Relaxed structures: Ca2MgO3

In Ca2MgO3, every Mg atom was replaced by Zn, Cd or Hg. Each began in the structure of Ca2MgO3, and the atoms and the lattice relaxed within its symmetry.

Ca2MgO3 (Immm), relaxed in r2SCAN (our DFT code):
{"group": "Immm", "cell": {"a": 3.237, "b": 4.675, "c": 9.793}, "sites": [["Ca", "4i", 0, 0, 0.3343], ["Mg", "2a", 0, 0, 0], ["O", "2d", 0, 0.5, 0], ["O", "4j", 0, 0.5, 0.3486]]}

Ca2MgO3 (Immm), relaxed in BLYP (VASP):
{"group": "Immm", "cell": {"a": 3.29, "b": 4.763, "c": 9.95}, "sites": [["Ca", "4i", 0, 0, 0.3348], ["Mg", "2a", 0, 0, 0], ["O", "2d", 0, 0.5, 0], ["O", "4j", 0, 0.5, 0.3488]]}

Ca2MgO3 (Immm), relaxed in TM (VASP):
{"group": "Immm", "cell": {"a": 3.248, "b": 4.695, "c": 9.818}, "sites": [["Ca", "4i", 0, 0, 0.3338], ["Mg", "2a", 0, 0, 0], ["O", "2d", 0, 0.5, 0], ["O", "4j", 0, 0.5, 0.3491]]}

Ca2MgO3 (Immm), relaxed in r2SCAN+D3(BJ) (our DFT code):
{"group": "Immm", "cell": {"a": 3.222, "b": 4.652, "c": 9.751}, "sites": [["Ca", "4i", 0, 0, 0.3341], ["Mg", "2a", 0, 0, 0], ["O", "2d", 0, 0.5, 0], ["O", "4j", 0, 0.5, 0.3487]]}

Ca2MgO3 (Immm), relaxed in LDA (CP2K):
{"group": "Immm", "cell": {"a": 3.212, "b": 4.623, "c": 9.69}, "sites": [["Ca", "4i", 0, 0, 0.334], ["Mg", "2a", 0, 0, 0], ["O", "2d", 0, 0.5, 0], ["O", "4j", 0, 0.5, 0.347]]}

Ca2ZnO3 (Immm), relaxed in r2SCAN (our DFT code):
{"group": "Immm", "cell": {"a": 3.251, "b": 4.703, "c": 9.702}, "sites": [["Ca", "4i", 0, 0, 0.3353], ["O", "2d", 0, 0.5, 0], ["O", "4j", 0, 0.5, 0.3471], ["Zn", "2a", 0, 0, 0]]}

Ca2ZnO3 (Immm), relaxed in PBEsol (our DFT code):
{"group": "Immm", "cell": {"a": 3.241, "b": 4.683, "c": 9.645}, "sites": [["Ca", "4i", 0, 0, 0.3354], ["O", "2d", 0, 0.5, 0], ["O", "4j", 0, 0.5, 0.3464], ["Zn", "2a", 0, 0, 0]]}

Ca2ZnO3 (Immm), relaxed in TM (VASP):
{"group": "Immm", "cell": {"a": 3.274, "b": 4.715, "c": 9.732}, "sites": [["Ca", "4i", 0, 0, 0.335], ["O", "2d", 0, 0.5, 0], ["O", "4j", 0, 0.5, 0.3466], ["Zn", "2a", 0, 0, 0]]}

Ca2ZnO3 (Immm), relaxed in r2SCAN+D3(BJ) (our DFT code):
{"group": "Immm", "cell": {"a": 3.238, "b": 4.68, "c": 9.661}, "sites": [["Ca", "4i", 0, 0, 0.3351], ["O", "2d", 0, 0.5, 0], ["O", "4j", 0, 0.5, 0.3471], ["Zn", "2a", 0, 0, 0]]}

Ca2ZnO3 (Immm), relaxed in LDA (CP2K):
{"group": "Immm", "cell": {"a": 3.219, "b": 4.644, "c": 9.552}, "sites": [["Ca", "4i", 0, 0, 0.335], ["O", "2d", 0, 0.5, 0], ["O", "4j", 0, 0.5, 0.3467], ["Zn", "2a", 0, 0, 0]]}

Ca2CdO3 (Immm), relaxed in r2SCAN (our DFT code):
{"group": "Immm", "cell": {"a": 3.377, "b": 4.768, "c": 10.042}, "sites": [["Ca", "4i", 0, 0, 0.335], ["Cd", "2a", 0, 0, 0], ["O", "2d", 0, 0.5, 0], ["O", "4j", 0, 0.5, 0.3319]]}

Ca2CdO3 (Immm), relaxed in TM (VASP):
{"group": "Immm", "cell": {"a": 3.391, "b": 4.783, "c": 10.075}, "sites": [["Ca", "4i", 0, 0, 0.3352], ["Cd", "2a", 0, 0, 0], ["O", "2d", 0, 0.5, 0], ["O", "4j", 0, 0.5, 0.3311]]}

Ca2CdO3 (Immm), relaxed in r2SCAN+D3(BJ) (our DFT code):
{"group": "Immm", "cell": {"a": 3.363, "b": 4.747, "c": 9.997}, "sites": [["Ca", "4i", 0, 0, 0.335], ["Cd", "2a", 0, 0, 0], ["O", "2d", 0, 0.5, 0], ["O", "4j", 0, 0.5, 0.3318]]}

Ca2CdO3 (Immm), relaxed in LDA (CP2K):
{"group": "Immm", "cell": {"a": 3.335, "b": 4.713, "c": 9.914}, "sites": [["Ca", "4i", 0, 0, 0.3351], ["Cd", "2a", 0, 0, 0], ["O", "2d", 0, 0.5, 0], ["O", "4j", 0, 0.5, 0.3303]]}

Ca2HgO3 (Immm), relaxed in PBEsol (our DFT code):
{"group": "Immm", "cell": {"a": 3.42, "b": 4.754, "c": 10.117}, "sites": [["Ca", "4i", 0, 0, 0.3356], ["Hg", "2a", 0, 0, 0], ["O", "2d", 0, 0.5, 0], ["O", "4j", 0, 0.5, 0.3227]]}

Ca2HgO3 (Immm), relaxed in BLYP (VASP):
{"group": "Immm", "cell": {"a": 3.523, "b": 4.876, "c": 10.468}, "sites": [["Ca", "4i", 0, 0, 0.3349], ["Hg", "2a", 0, 0, 0], ["O", "2d", 0, 0.5, 0], ["O", "4j", 0, 0.5, 0.3201]]}

Ca2HgO3 (Immm), relaxed in TM (VASP):
{"group": "Immm", "cell": {"a": 3.444, "b": 4.796, "c": 10.214}, "sites": [["Ca", "4i", 0, 0, 0.3358], ["Hg", "2a", 0, 0, 0], ["O", "2d", 0, 0.5, 0], ["O", "4j", 0, 0.5, 0.3225]]}

Ca2HgO3 (Immm), relaxed in r2SCAN+D3(BJ) (our DFT code):
{"group": "Immm", "cell": {"a": 3.42, "b": 4.758, "c": 10.141}, "sites": [["Ca", "4i", 0, 0, 0.3354], ["Hg", "2a", 0, 0, 0], ["O", "2d", 0, 0.5, 0], ["O", "4j", 0, 0.5, 0.3232]]}

Ca2HgO3 (Immm), relaxed in HSE06 (our DFT code):
{"group": "Immm", "cell": {"a": 3.43, "b": 4.781, "c": 10.175}, "sites": [["Ca", "4i", 0, 0, 0.3352], ["Hg", "2a", 0, 0, 0], ["O", "2d", 0, 0.5, 0], ["O", "4j", 0, 0.5, 0.3251]]}

Ca2HgO3 (Immm), relaxed in LDA (CP2K):
{"group": "Immm", "cell": {"a": 3.389, "b": 4.718, "c": 10.035}, "sites": [["Ca", "4i", 0, 0, 0.3358], ["Hg", "2a", 0, 0, 0], ["O", "2d", 0, 0.5, 0], ["O", "4j", 0, 0.5, 0.3225]]}

Ca2CdO3 (Immm), held on the lattice of Ca2MgO3, relaxed in r2SCAN (our DFT code):
{"group": "Immm", "cell": {"a": 3.237, "b": 4.675, "c": 9.793}, "sites": [["Ca", "4i", 0, 0, 0.3349], ["Cd", "2a", 0, 0, 0], ["O", "2d", 0, 0.5, 0], ["O", "4j", 0, 0.5, 0.3316]]}

Ca2CdO3 (Immm), held on the lattice of Ca2MgO3, relaxed in PBEsol (our DFT code):
{"group": "Immm", "cell": {"a": 3.23, "b": 4.656, "c": 9.753}, "sites": [["Ca", "4i", 0, 0, 0.3351], ["Cd", "2a", 0, 0, 0], ["O", "2d", 0, 0.5, 0], ["O", "4j", 0, 0.5, 0.3309]]}

Ca2CdO3 (Immm), held on the lattice of Ca2MgO3, relaxed in TM (VASP):
{"group": "Immm", "cell": {"a": 3.248, "b": 4.695, "c": 9.818}, "sites": [["Ca", "4i", 0, 0, 0.3351], ["Cd", "2a", 0, 0, 0], ["O", "2d", 0, 0.5, 0], ["O", "4j", 0, 0.5, 0.3309]]}

Ca2CdO3 (Immm), held on the lattice of Ca2MgO3, relaxed in r2SCAN+D3(BJ) (our DFT code):
{"group": "Immm", "cell": {"a": 3.222, "b": 4.653, "c": 9.751}, "sites": [["Ca", "4i", 0, 0, 0.3349], ["Cd", "2a", 0, 0, 0], ["O", "2d", 0, 0.5, 0], ["O", "4j", 0, 0.5, 0.3315]]}

Ca2CdO3 (Immm), held on the lattice of Ca2MgO3, relaxed in HSE06 (our DFT code):
{"group": "Immm", "cell": {"a": 3.237, "b": 4.675, "c": 9.792}, "sites": [["Ca", "4i", 0, 0, 0.3349], ["Cd", "2a", 0, 0, 0], ["O", "2d", 0, 0.5, 0], ["O", "4j", 0, 0.5, 0.332]]}

Ca2CdO3 (Immm), held on the lattice of Ca2MgO3, relaxed in LDA (CP2K):
{"group": "Immm", "cell": {"a": 3.212, "b": 4.624, "c": 9.69}, "sites": [["Ca", "4i", 0, 0, 0.3351], ["Cd", "2a", 0, 0, 0], ["O", "2d", 0, 0.5, 0], ["O", "4j", 0, 0.5, 0.3301]]}
